FePt6Pd (Pmm2)

FePt6Pd was built from FeCo6Pd (Pmm2; itself made from RhCo3 by substitution) by replacing Co by Pt.

Method
Our DFT code relaxed the cell in PBEsol, with our DFT code's soft PAW datasets, plane waves to 420 eV, Gaussian smearing of 0.1 eV. That geometry also served for the hybrid HSE06 (our DFT code), r2SCAN (VASP) and the hybrid HISS (our DFT code).

Computing times, on virtual CPUs of a shared AMD EPYC server
Method | k-points | One run
PBEsol (our DFT code) | 15×5×9 | 2.5 min on 2 CPUs
OFR2 (VASP) | 15×5×9 | not given
r2SCAN (VASP) | 15×5×9 | not given
HSE06 (our DFT code) | 12×4×7 | 1.9 min on 12 CPUs
HISS (our DFT code) | 12×4×7 | 2.1 min on 12 CPUs
PBEsol+DMFT (w2dynamics) | 12×8×4 | not given
One run is the wall time to compute the 8-atom cell from scratch, at fixed geometry with those k-points, plus any analysis of its bands, orbitals and charges, which differs between methods. DMFT's k-points and times are for primitive cells, which can have fewer atoms, and one run covers its bands and all the iterations of its loop.

HSE06 tends to make a metal's bands too wide and its moments too large, so a GGA is often nearer to measurement. HISS tends to make a metal's bands too wide and its moments too large, so a GGA is often nearer to measurement. HISS is a doubly range-separated hybrid on PBE, with exact exchange only at middle range. The density of states is a broadened average over interpolated bands, and can be 20% or more from the value at the Fermi level itself. Bulk FePt6Pd was computed with parallel spins. At its relaxed geometry under PBEsol, the lower of two antiparallel starts ends within 15 meV per magnetic atom, so the true order is left open.

Properties
Property | PBEsol | HSE06 | r2SCAN | HISS
Formation energy (eV/atom) | −0.036 | n/a | n/a | n/a
Spin moment per atom (μB) | 0.57 | 0.80 | 0.63 | 0.83
Volume per atom (Å³) | 14.71 | n/a | n/a | n/a
Density of states at E_F (states/eV per atom) | 1.26 | 0.64 | 1.11 | 0.46

It has no band gap in PBEsol, and the states at the Fermi level are mainly Pt d. It has none in HSE06 or HISS either. The machine-learned potential MACE-MPA-0 has no result, as it relaxes the crystal to another structure. Dynamical mean-field theory (PBEsol+DMFT in w2dynamics; U = 6.6 eV and J = 0.82 eV on Fe d; U = 5.1 eV and J = 0.7 eV on Pd d) describes the paramagnet at 600 K. Such results depend on U and J. The paramagnet is a bad metal, in which d electrons of Fe scatter too strongly to form quasiparticles, so it has no mass enhancement. It has unscreened d moments of up to 2.9 μB.

Structure
The crystal is orthorhombic (Pmm2). Its primitive cell in extended XYZ format, in Å:
8
Lattice="2.7279 0 0 0 9.1595 0 0 0 4.7095" pbc="T T T"
Fe 0 4.58 1.57
Pt 0 0 1.578
Pt 1.364 2.421 0.804
Pt 1.364 6.739 0.804
Pt 1.364 0 3.942
Pt 0 2.343 3.142
Pt 0 6.817 3.142
Pd 1.364 4.58 3.856